Relaxed structures: Sr3CaZn4

In Sr3CaZn4, one Ca atom in 4 was replaced by La, Hf or W. All runs used one cell of 32 atoms, in which the atoms and the lattice relaxed.

Sr3CaZn4 (P4/mmm), relaxed in r2SCAN:
{"group": "P4/mmm", "cell": {"a": 3.845, "c": 15.168}, "sites": [["Ca", "1b", 0, 0, 0.5], ["Sr", "1a", 0, 0, 0], ["Sr", "2g", 0, 0, 0.2574], ["Zn", "2h", 0.5, 0.5, 0.1276], ["Zn", "2h", 0.5, 0.5, 0.3931]]}

Sr3CaZn4 (P4/mmm), relaxed in PBEsol:
{"group": "P4/mmm", "cell": {"a": 3.784, "c": 14.98}, "sites": [["Ca", "1b", 0, 0, 0.5], ["Sr", "1a", 0, 0, 0], ["Sr", "2g", 0, 0, 0.257], ["Zn", "2h", 0.5, 0.5, 0.1275], ["Zn", "2h", 0.5, 0.5, 0.3916]]}

Sr3CaZn4 (P4/mmm), relaxed in HSE06:
{"group": "P4/mmm", "cell": {"a": 3.899, "c": 15.432}, "sites": [["Ca", "1b", 0, 0, 0.5], ["Sr", "1a", 0, 0, 0], ["Sr", "2g", 0, 0, 0.2569], ["Zn", "2h", 0.5, 0.5, 0.1278], ["Zn", "2h", 0.5, 0.5, 0.3905]]}

La substituting for Ca in Sr3CaZn4 (P4/mmm), 1 in 4, relaxed in r2SCAN:
{"group": "I4/mmm", "cell": {"a": 7.682, "c": 30.536}, "sites": [["Ca", "2b", 0, 0, 0.5], ["Ca", "4c", 0, 0.5, 0], ["La", "2a", 0, 0, 0], ["Sr", "4d", 0, 0.5, 0.25], ["Sr", "4e", 0, 0, 0.1222], ["Sr", "4e", 0, 0, 0.2501], ["Sr", "4e", 0, 0, 0.3778], ["Sr", "8g", 0, 0.5, 0.1212], ["Zn", "16m", 0.2495, 0.2495, 0.0541], ["Zn", "16m", 0.2496, 0.2496, 0.3132]]}

La substituting for Ca in Sr3CaZn4 (P4/mmm), 1 in 4, relaxed in PBEsol:
{"group": "I4/mmm", "cell": {"a": 7.559, "c": 30.162}, "sites": [["Ca", "2b", 0, 0, 0.5], ["Ca", "4c", 0, 0.5, 0], ["La", "2a", 0, 0, 0], ["Sr", "4d", 0, 0.5, 0.25], ["Sr", "4e", 0, 0, 0.1224], ["Sr", "4e", 0, 0, 0.2501], ["Sr", "4e", 0, 0, 0.3777], ["Sr", "8g", 0, 0.5, 0.1214], ["Zn", "16m", 0.2494, 0.2494, 0.0548], ["Zn", "16m", 0.2497, 0.2497, 0.3133]]}

La substituting for Ca in Sr3CaZn4 (P4/mmm), 1 in 4, relaxed in HSE06:
{"group": "I4/mmm", "cell": {"a": 7.782, "c": 31.01}, "sites": [["Ca", "2b", 0, 0, 0.5], ["Ca", "4c", 0, 0.5, 0], ["La", "2a", 0, 0, 0], ["Sr", "4d", 0, 0.5, 0.25], ["Sr", "4e", 0, 0, 0.1221], ["Sr", "4e", 0, 0, 0.2502], ["Sr", "4e", 0, 0, 0.3777], ["Sr", "8g", 0, 0.5, 0.1212], ["Zn", "16m", 0.2482, 0.2482, 0.0547], ["Zn", "16m", 0.2498, 0.2498, 0.3134]]}

Hf substituting for Ca in Sr3CaZn4 (P4/mmm), 1 in 4, relaxed in r2SCAN:
{"group": "I4/mmm", "cell": {"a": 7.573, "c": 30.53}, "sites": [["Ca", "2b", 0, 0, 0.5], ["Ca", "4c", 0, 0.5, 0], ["Hf", "2a", 0, 0, 0], ["Sr", "4d", 0, 0.5, 0.25], ["Sr", "4e", 0, 0, 0.1228], ["Sr", "4e", 0, 0, 0.2495], ["Sr", "4e", 0, 0, 0.3825], ["Sr", "8g", 0, 0.5, 0.1202], ["Zn", "16m", 0.2243, 0.2243, 0.0492], ["Zn", "16m", 0.244, 0.244, 0.3142]]}

Hf substituting for Ca in Sr3CaZn4 (P4/mmm), 1 in 4, relaxed in PBEsol:
{"group": "I4/mmm", "cell": {"a": 7.469, "c": 30.073}, "sites": [["Ca", "2b", 0, 0, 0.5], ["Ca", "4c", 0, 0.5, 0], ["Hf", "2a", 0, 0, 0], ["Sr", "4d", 0, 0.5, 0.25], ["Sr", "4e", 0, 0, 0.1231], ["Sr", "4e", 0, 0, 0.2496], ["Sr", "4e", 0, 0, 0.3823], ["Sr", "8g", 0, 0.5, 0.1203], ["Zn", "16m", 0.226, 0.226, 0.0502], ["Zn", "16m", 0.2444, 0.2444, 0.3142]]}

Hf substituting for Ca in Sr3CaZn4 (P4/mmm), 1 in 4, relaxed in HSE06:
{"group": "I4/mmm", "cell": {"a": 7.669, "c": 31.0}, "sites": [["Ca", "2b", 0, 0, 0.5], ["Ca", "4c", 0, 0.5, 0], ["Hf", "2a", 0, 0, 0], ["Sr", "4d", 0, 0.5, 0.25], ["Sr", "4e", 0, 0, 0.1225], ["Sr", "4e", 0, 0, 0.2496], ["Sr", "4e", 0, 0, 0.3825], ["Sr", "8g", 0, 0.5, 0.1202], ["Zn", "16m", 0.2244, 0.2244, 0.0499], ["Zn", "16m", 0.2445, 0.2445, 0.3144]]}

W substituting for Ca in Sr3CaZn4 (P4/mmm), 1 in 4, relaxed in r2SCAN:
{"group": "I4/mmm", "cell": {"a": 7.497, "c": 30.777}, "sites": [["Ca", "2b", 0, 0, 0.5], ["Ca", "4c", 0, 0.5, 0], ["Sr", "4d", 0, 0.5, 0.25], ["Sr", "4e", 0, 0, 0.1257], ["Sr", "4e", 0, 0, 0.2473], ["Sr", "4e", 0, 0, 0.3862], ["Sr", "8g", 0, 0.5, 0.1197], ["W", "2a", 0, 0, 0], ["Zn", "16m", 0.2068, 0.2068, 0.0476], ["Zn", "16m", 0.2361, 0.2361, 0.3146]]}

W substituting for Ca in Sr3CaZn4 (P4/mmm), 1 in 4, relaxed in PBEsol:
{"group": "I4/mmm", "cell": {"a": 7.368, "c": 30.476}, "sites": [["Ca", "2b", 0, 0, 0.5], ["Ca", "4c", 0, 0.5, 0], ["Sr", "4d", 0, 0.5, 0.25], ["Sr", "4e", 0, 0, 0.126], ["Sr", "4e", 0, 0, 0.2456], ["Sr", "4e", 0, 0, 0.3874], ["Sr", "8g", 0, 0.5, 0.1196], ["W", "2a", 0, 0, 0], ["Zn", "16m", 0.209, 0.209, 0.0486], ["Zn", "16m", 0.2317, 0.2317, 0.3149]]}

W substituting for Ca in Sr3CaZn4 (P4/mmm), 1 in 4, relaxed in HSE06:
{"group": "I4/mmm", "cell": {"a": 7.582, "c": 31.357}, "sites": [["Ca", "2b", 0, 0, 0.5], ["Ca", "4c", 0, 0.5, 0], ["Sr", "4d", 0, 0.5, 0.25], ["Sr", "4e", 0, 0, 0.1262], ["Sr", "4e", 0, 0, 0.2475], ["Sr", "4e", 0, 0, 0.3868], ["Sr", "8g", 0, 0.5, 0.1198], ["W", "2a", 0, 0, 0], ["Zn", "16m", 0.2049, 0.2049, 0.0479], ["Zn", "16m", 0.2362, 0.2362, 0.3149]]}
